Crystal record: YAgSeS (Cm)

YAgSeS was built from YAgS2 (C2/m) by replacing 50% of the S by Se in an ordered pattern.

Our DFT code relaxed the cell in HSE06, with our DFT code's soft PAW datasets, plane waves to 420 eV, Gaussian smearing of 0.02 eV, and energies, forces and stresses corrected to twice the k-points along each axis by r2SCAN's change. A copy was also relaxed with r2SCAN (our DFT code) and the machine-learned potential PET-OMAD-S.

Computing times, on virtual CPUs of a shared AMD EPYC server
Method | k-points | One run
HSE06 (our DFT code) | 5×3×5 | 1.7 min on 2 CPUs
r2SCAN (our DFT code) | 6×4×6 | 89 s on 1 CPU
revTPSS (VASP) | 6×4×6 | not given
MVS (VASP) | 6×4×6 | not given
r2SCAN0 (VASP) | 4×2×4 | not given
PET-OMAD-S | n/a | under 1 s on 1 CPU
One run is the wall time to compute the 8-atom cell from scratch, at fixed geometry with those k-points, plus any analysis of its bands, orbitals and charges, which differs between methods. Semilocal runs correct the energies, forces and stresses of HSE06 (our DFT code) for a coarse k-mesh, and a single run's time leaves them out.

The formation energy's elemental references include the S8 molecule.

The crystal is monoclinic, Cm (No. 8), with a = 15.366 Å, b = 4.101 Å, c = 7.101 Å, β = 117.0°. Its sites are Se 2a (0.8617, 0, 0.035), 2a (0.6314, 0, 0.483); S 2a (0.1438, 0, 0.985), 2a (0.3543, 0, 0.529); Y 2a (0.7468, 0, 0.258), 2a (0.2505, 0, 0.757); Ag 2a (0.9612, 0, 0.737), 2a (0.0503, 0, 0.217).

At 0 K, HSE06 finds no imaginary vibration at the zone centre. Its HSE06 energy of mixing from YAgS2 and YAgSe2 in the C2/m structure is +9 meV/atom.

Property | Method and value
Band gap (eV) | HSE06 gives 2.75, r2SCAN gives 2.21
Formation energy (eV/atom) | HSE06 gives −1.486, r2SCAN gives −1.499, PET-OMAD-S gives −1.283
Volume per atom (Å³) | HSE06 gives 24.92, r2SCAN gives 24.81, PET-OMAD-S gives 23.62
Bulk modulus (GPa) | PET-OMAD-S gives 48
Harmonic-mean hole mass (m_e) | r2SCAN gives 0.44

r2SCAN0 typically makes a semiconductor's gap 0.7 eV too wide. The hybrid r2SCAN0 in the program VASP disagrees on the band gap, giving 3.72 eV.